Relaxed structures: NiClI

Sheets with different numbers of (0001) layers were taken from layered NiClI, stacked as in the bulk. Each sheet stands free in vacuum, and its atoms and in-plane lattice relaxed.

A sheet of NiClI (R3m), 1 layer, spin-polarized, relaxed in PBE+D3(BJ) (GPAW):
3
Lattice="3.712 0 0 -1.856 3.2147 0 0 0 15.8128" pbc="T T F"
Cl 1.856 1.072 6.504
Ni 0 0 7.723
I 0 2.143 9.33

A sheet of NiClI (R3m), 2 layers, spin-polarized, relaxed in PBE+D3(BJ) (GPAW):
6
Lattice="3.705 0 0 -1.8525 3.2087 0 0 0 21.819" pbc="T T F"
Cl 1.853 1.07 6.459
Ni 0 0 7.685
I 0 2.139 9.285
Cl 0 0 12.55
Ni 0 2.139 13.774
I 1.853 1.07 15.379

A sheet of NiClI (R3m), 3 layers, spin-polarized, relaxed in PBE+D3(BJ) (GPAW):
9
Lattice="3.7059 0 0 -1.8529 3.2094 0 0 0 27.8253" pbc="T T F"
Cl 1.853 1.07 6.438
Ni 0 0 7.663
I 0 2.14 9.261
Cl 0 0 12.509
Ni 0 2.14 13.746
I 1.853 1.07 15.332
Cl 0 2.14 18.573
Ni 1.853 1.07 19.799
I 0 0 21.403
